Computed properties of Ag2CuAl6 (P-3m1)

This crystal was derived from Pt2CuAl6 (P-3m1; itself made from PtAl2 by substitution) by replacing Pt by Ag.

How was it computed?
Structure relaxed by r2SCAN in a DFT program. Relaxed separately: PBEsol.

Computing times, on virtual CPUs of a shared Intel Xeon server
Method | k-points | One run
r2SCAN | 9×9×3 | 39 s on 1 CPU
PBEsol | 9×9×3 | 38 s on 1 CPU
r2SCAN+SOC | 9×9×3 | 1.9 min on 1 CPU
HSE06 | 9×9×3 | 79 s on 4 CPUs
One run is the wall time to compute the 9-atom cell from scratch, at fixed geometry with those k-points, plus any analysis of its bands, orbitals and charges, which differs between methods.

The resistivity is only the part that phonons cause in a perfect, ordered crystal, by the Boltzmann equation with harmonic phonons and no thermal expansion. In tests, half of 74 compounds measured 1.1 to 2 times r2SCAN's value, or 1.2 to 2.1 times PBEsol's, in part from their defects. A quarter measured more, carbides often several times as much, and a few about a third less than was computed. The mean over directions is the inverse of the mean conductivity, and is near a polycrystal's value.

Where are the atoms?
The crystal is trigonal (P-3m1). Its primitive cell in POSCAR format:
Ag2CuAl6
1.0
4.2008 0 0
-2.1004 3.638 0
0 0 10.3076
Al Cu Ag
6 1 2
Direct
0.3333 0.6667 0.5824
0.6667 0.3333 0.4176
0 0 0.2371
0.3333 0.6667 0.072
0.6667 0.3333 0.928
0 0 0.7629
0 0 0
0.6667 0.3333 0.6713
0.3333 0.6667 0.3287

What does the calculation predict?
Property | Method and value
Formation energy (eV/atom) | r2SCAN gives −0.071, PBEsol gives −0.083
Volume per atom (Å³) | r2SCAN gives 17.50, PBEsol gives 17.38
Resistivity from phonons at 300 K (mean over directions), in μΩ cm | r2SCAN gives 6.57, PBEsol gives 6.23
Bulk modulus (GPa) | PBEsol gives 97

It has no band gap in r2SCAN. It has none in HSE06 either. The force field EAM has no result, as its cell changes shape by over a third as it relaxes.

What is known of its stability?
At 0 K, r2SCAN finds no imaginary vibration in a supercell of 288 atoms.